Relaxed structures: GdMnGe2O7

In GdMnGe2O7, one O atom in 28 (next to 2 Ge) was replaced by F, S or Se. All runs used one cell of 44 atoms, in which the atoms and the lattice relaxed.

GdMnGe2O7 (Cmme), spin-polarized, relaxed in PBEsol:
{"group": "Cmme", "cell": {"a": 7.835, "b": 13.388, "c": 4.759}, "sites": [["Gd", "4a", 0.25, 0, 0], ["Ge", "8m", 0, 0.1356, 0.4797], ["Mn", "4e", 0.25, 0.25, 0], ["O", "4g", 0, 0.25, 0.6871], ["O", "8m", 0, 0.0439, 0.7406], ["O", "16o", 0.1746, 0.1459, 0.2408]]}

GdMnGe2O7 (Cmme), spin-polarized, relaxed in r2SCAN:
{"group": "Cmme", "cell": {"a": 7.866, "b": 13.513, "c": 4.747}, "sites": [["Gd", "4a", 0.25, 0, 0], ["Ge", "8m", 0, 0.137, 0.48], ["Mn", "4e", 0.25, 0.25, 0], ["O", "4g", 0, 0.25, 0.6851], ["O", "8m", 0, 0.0466, 0.7389], ["O", "16o", 0.1726, 0.1462, 0.2415]]}

F substituting for O (next to 2 Ge) in GdMnGe2O7 (Cmme), 1 in 28, spin-polarized, relaxed in PBEsol:
{"group": "Imm2", "cell": {"a": 7.953, "b": 13.242, "c": 9.657}, "sites": [["F", "2a", 0, 0, 0.815], ["Gd", "8e", 0.2446, 0.2493, 0.9971], ["Ge", "4d", 0, 0.1168, 0.2388], ["Ge", "4d", 0, 0.1359, 0.721], ["Ge", "4d", 0, 0.3842, 0.2637], ["Ge", "4d", 0, 0.3845, 0.7621], ["Mn", "4c", 0.2417, 0.5, 0.506], ["Mn", "4c", 0.2483, 0, 0.4982], ["O", "2a", 0, 0, 0.3402], ["O", "2b", 0, 0.5, 0.1622], ["O", "2b", 0, 0.5, 0.6557], ["O", "4d", 0, 0.1988, 0.8788], ["O", "4d", 0, 0.2067, 0.3723], ["O", "4d", 0, 0.2846, 0.6387], ["O", "4d", 0, 0.2921, 0.1327], ["O", "8e", 0.1708, 0.3959, 0.3838], ["O", "8e", 0.1728, 0.3929, 0.8759], ["O", "8e", 0.1744, 0.1048, 0.122], ["O", "8e", 0.179, 0.1085, 0.6218]]}

F substituting for O (next to 2 Ge) in GdMnGe2O7 (Cmme), 1 in 28, spin-polarized, relaxed in r2SCAN:
{"group": "Imm2", "cell": {"a": 7.987, "b": 13.35, "c": 9.635}, "sites": [["F", "2a", 0, 0, 0.8156], ["Gd", "8e", 0.2448, 0.2497, 0.9972], ["Ge", "4d", 0, 0.1151, 0.2386], ["Ge", "4d", 0, 0.1353, 0.7219], ["Ge", "4d", 0, 0.3853, 0.7615], ["Ge", "4d", 0, 0.3857, 0.2636], ["Mn", "4c", 0.2428, 0.5, 0.5053], ["Mn", "4c", 0.2478, 0, 0.4979], ["O", "2a", 0, 0, 0.3388], ["O", "2b", 0, 0.5, 0.1634], ["O", "2b", 0, 0.5, 0.6569], ["O", "4d", 0, 0.1965, 0.879], ["O", "4d", 0, 0.2038, 0.3709], ["O", "4d", 0, 0.2863, 0.6397], ["O", "4d", 0, 0.2949, 0.1337], ["O", "8e", 0.1687, 0.3963, 0.3841], ["O", "8e", 0.1709, 0.3922, 0.8745], ["O", "8e", 0.1719, 0.1042, 0.1213], ["O", "8e", 0.1768, 0.1093, 0.6231]]}

S substituting for O (next to 2 Ge) in GdMnGe2O7 (Cmme), 1 in 28, spin-polarized, relaxed in PBEsol:
44
Lattice="-8.0171 0 0 4.0086 -6.6392 4.8418 4.0086 6.6009 4.7885" pbc="T T T"
O -4.015 -0.435 1.233
O -0.006 0.51 1.247
Ge -4.015 1.39 2.059
Ge -0.006 -1.696 2.261
Ge -0.006 1.693 2.56
Ge -4.015 -1.592 2.657
O -0.006 -3.239 3.265
O -4.015 0.276 3.518
S -4.015 3.103 3.549
O -0.006 -0.524 3.579
O -2.647 -4.667 3.659
O 2.635 -4.667 3.659
O -2.596 -1.936 3.703
O 2.583 -1.936 3.703
O -1.37 1.886 3.699
O 1.357 1.886 3.699
O -1.361 4.67 3.663
O 1.348 4.67 3.663
Mn -2.004 -3.33 4.814
Mn 1.992 -3.33 4.814
Gd -1.99 -0.012 4.875
Gd 1.977 -0.012 4.875
Mn -1.929 3.3 4.863
Mn 1.917 3.3 4.863
O -1.435 -4.771 5.93
O 1.423 -4.771 5.93
O -1.392 -1.94 5.968
O 1.38 -1.94 5.968
O -2.615 1.912 6.001
O 2.602 1.912 6.001
O -2.605 4.725 5.955
O 2.592 4.725 5.955
O 4.002 -0.647 6.088
O -0.006 0.657 6.058
O 4.002 -3.408 6.397
O -0.006 3.459 6.39
Ge -0.006 -1.807 7.071
Ge 4.002 1.812 7.116
Ge 4.002 -1.864 7.341
Ge -0.006 1.887 7.301
O -0.006 -0.559 8.31
O 4.002 0.604 8.374
Gd 1.94 -0.034 9.522
Gd 6.064 -0.034 9.522

Se substituting for O (next to 2 Ge) in GdMnGe2O7 (Cmme), 1 in 28, spin-polarized, relaxed in PBEsol:
{"group": "Imm2", "cell": {"a": 8.106, "b": 13.107, "c": 9.715}, "sites": [["Gd", "8e", 0.2449, 0.2498, 0.9956], ["Ge", "4d", 0, 0.1185, 0.235], ["Ge", "4d", 0, 0.1402, 0.716], ["Ge", "4d", 0, 0.3794, 0.7688], ["Ge", "4d", 0, 0.382, 0.2665], ["Mn", "4c", 0.2365, 0.5, 0.5089], ["Mn", "4c", 0.2478, 0, 0.4967], ["O", "2a", 0, 0, 0.3348], ["O", "2b", 0, 0.5, 0.1671], ["O", "2b", 0, 0.5, 0.6677], ["O", "4d", 0, 0.2079, 0.3698], ["O", "4d", 0, 0.2252, 0.8638], ["O", "4d", 0, 0.2873, 0.6296], ["O", "4d", 0, 0.292, 0.1319], ["O", "8e", 0.1672, 0.3945, 0.3858], ["O", "8e", 0.1738, 0.3969, 0.8798], ["O", "8e", 0.1755, 0.1071, 0.1229], ["O", "8e", 0.1762, 0.1085, 0.6131], ["Se", "2a", 0, 0, 0.8672]]}

Se substituting for O (next to 2 Ge) in GdMnGe2O7 (Cmme), 1 in 28, spin-polarized, relaxed in r2SCAN:
{"group": "Imm2", "cell": {"a": 8.109, "b": 13.261, "c": 9.676}, "sites": [["Gd", "8e", 0.245, 0.2497, 0.9956], ["Ge", "4d", 0, 0.1163, 0.2362], ["Ge", "4d", 0, 0.1383, 0.7176], ["Ge", "4d", 0, 0.3814, 0.7671], ["Ge", "4d", 0, 0.384, 0.2653], ["Mn", "4c", 0.2359, 0.5, 0.5091], ["Mn", "4c", 0.2487, 0, 0.4971], ["O", "2a", 0, 0, 0.3353], ["O", "2b", 0, 0.5, 0.1666], ["O", "2b", 0, 0.5, 0.6668], ["O", "4d", 0, 0.2048, 0.3691], ["O", "4d", 0, 0.2217, 0.8637], ["O", "4d", 0, 0.29, 0.6311], ["O", "4d", 0, 0.2954, 0.1322], ["O", "8e", 0.1655, 0.3946, 0.3849], ["O", "8e", 0.1712, 0.3971, 0.8794], ["O", "8e", 0.1739, 0.1069, 0.1238], ["O", "8e", 0.1741, 0.1088, 0.6133], ["Se", "2a", 0, 0, 0.8664]]}
